Relaxed structures: RbAlS2

In RbAlS2, a fraction x of the Rb atoms was replaced by Cs. Every composition used one cell of 8 atoms with 2 of these sites, and the atoms and the lattice relaxed.

RbAlS2 (C2/c), relaxed in r2SCAN+D4 (our DFT code):
{"group": "C2/c", "cell": {"a": 7.36, "b": 11.606, "c": 5.725, "beta": 113.94}, "sites": [["Al", "4e", 0, 0.4956, 0.25], ["Rb", "4e", 0, 0.1431, 0.75], ["S", "8f", 0.1862, 0.3963, 0.604]]}

RbAlS2 (C2/c), relaxed in r2SCAN-L (VASP):
{"group": "C2/c", "cell": {"a": 7.352, "b": 11.577, "c": 5.708, "beta": 113.88}, "sites": [["Al", "4e", 0, 0.4955, 0.25], ["Rb", "4e", 0, 0.1429, 0.75], ["S", "8f", 0.1861, 0.3964, 0.6041]]}

CsRbAl2S4 (C2), relaxed in PBEsol (our DFT code):
{"group": "C2", "cell": {"a": 7.389, "b": 11.865, "c": 5.744, "beta": 112.89}, "sites": [["Al", "2a", 0, 0.496, 0], ["Al", "2b", 0, 0.5033, 0.5], ["Cs", "2b", 0, 0.1442, 0.5], ["Rb", "2a", 0, 0.8571, 0], ["S", "4c", 0.1839, 0.6017, 0.8481], ["S", "4c", 0.1847, 0.3979, 0.3483]]}

CsRbAl2S4 (C2), relaxed in r2SCAN+D4 (our DFT code):
{"group": "C2", "cell": {"a": 7.401, "b": 11.998, "c": 5.75, "beta": 112.91}, "sites": [["Al", "2a", 0, 0.4963, 0], ["Al", "2b", 0, 0.5028, 0.5], ["Cs", "2b", 0, 0.1457, 0.5], ["Rb", "2a", 0, 0.8557, 0], ["S", "4c", 0.1815, 0.6006, 0.8464], ["S", "4c", 0.1832, 0.3991, 0.3469]]}

CsRbAl2S4 (C2), relaxed in r2SCAN-L (VASP):
{"group": "C2", "cell": {"a": 7.401, "b": 11.979, "c": 5.737, "beta": 112.95}, "sites": [["Al", "2a", 0, 0.4962, 0], ["Al", "2b", 0, 0.5027, 0.5], ["Cs", "2b", 0, 0.1458, 0.5], ["Rb", "2a", 0, 0.8563, 0], ["S", "4c", 0.1811, 0.6003, 0.8466], ["S", "4c", 0.183, 0.3992, 0.3472]]}

CsAlS2 (C2/c), relaxed in r2SCAN+D4 (our DFT code):
{"group": "C2/c", "cell": {"a": 7.471, "b": 12.284, "c": 5.774, "beta": 112.43}, "sites": [["Al", "4e", 0, 0.4974, 0.75], ["Cs", "4e", 0, 0.1465, 0.25], ["S", "8f", 0.179, 0.4014, 0.0927]]}

CsAlS2 (C2/c), relaxed in r2SCAN-L (VASP):
{"group": "C2/c", "cell": {"a": 7.475, "b": 12.285, "c": 5.762, "beta": 112.42}, "sites": [["Al", "4e", 0, 0.4976, 0.75], ["Cs", "4e", 0, 0.1463, 0.25], ["S", "8f", 0.1784, 0.4017, 0.0924]]}
